Orthorhombic InTiZnGa from first principles

InTiZnGa was modelled from MgTiZnGa (Pmmm) by replacing Mg by In.

r2SCAN: meta-GGA DFT (our DFT code), gave the structure
HSE06: hybrid DFT (our DFT code), relaxed for itself

Computing times, on virtual CPUs of a shared AMD EPYC server
Method | k-points | One run
r2SCAN (our DFT code) | 11×10×10 | 55 s on 1 CPU
r2SCAN+D3(BJ)-ATM (our DFT code) | 11×10×10 | 31 s on 1 CPU
mBEEF (VASP) | 11×10×10 | not given
HSE06 (our DFT code) | 9×8×8 | 39 s on 4 CPUs
HSEsol (our DFT code) | 9×8×8 | 31 s on 4 CPUs
PBEsol+DMFT (w2dynamics) | 10×10×10 | not given
One run is the wall time to compute the 4-atom cell from scratch, at fixed geometry with those k-points, plus any analysis of its bands, orbitals and charges, which differs between methods. DMFT's k-points and times are for primitive cells, which can have fewer atoms, and one run covers its bands and all the iterations of its loop.

The plasma energy is the unscreened one, from the bands' slopes on the Fermi surface, which was sampled on a fine grid of its own, and not on the k-mesh. It is not the plasmon's energy, which is shifted by transitions between bands. Among metals that have been measured, Drude fits to optical data mostly come within 10% of such values for simple and noble metals. They are up to about 40% lower for transition metals and their compounds, and lower still for strongly correlated ones. The mean over directions is a root mean square. The resistivity is only the part that phonons cause in a perfect, ordered crystal, by the Boltzmann equation with harmonic phonons and no thermal expansion. In tests, half of 74 compounds measured 1.1 to 2 times r2SCAN's value, or 1.2 to 2.1 times PBEsol's, in part from their defects. A quarter measured more, carbides often several times as much, and a few about a third less than was computed. The mean over directions is the inverse of the mean conductivity, and is near a polycrystal's value. HSE06 tends to make a metal's bands too wide and its moments too large, so a GGA is often nearer to measurement.

The crystal is orthorhombic, Pmmm (No. 47), with a = 4.011 Å, b = 4.022 Å, c = 4.145 Å. Its sites are In 1a (0, 0, 0); Ti 1d (1/2, 0, 1/2); Zn 1f (1/2, 1/2, 0); Ga 1g (0, 1/2, 1/2).

At 0 K, r2SCAN finds no imaginary vibration in a supercell of 144 atoms.

Formation energy (eV/atom): r2SCAN gives −0.261, HSE06 gives −0.247
Volume per atom (Å³): r2SCAN gives 16.72, HSE06 gives 16.85
Resistivity from phonons at 300 K (mean over directions), in μΩ cm: r2SCAN gives 9.6
Drude plasma energy (mean over directions), in eV: r2SCAN gives 4.91

It has no band gap in r2SCAN, and the states at the Fermi level are mainly Ti d. It has none in HSE06 or HSEsol either. Local-orbital optB88-vdW in the program CP2K has no result, as it failed a test of convergence. Dynamical mean-field theory (PBEsol+DMFT in w2dynamics; U = 3.7 eV and J = 0.57 eV on Ti d) describes the paramagnet at 600 K. Such results depend on U and J. The paramagnet is a Fermi liquid. It has a mass enhancement of 1.2 and no large unscreened d moment.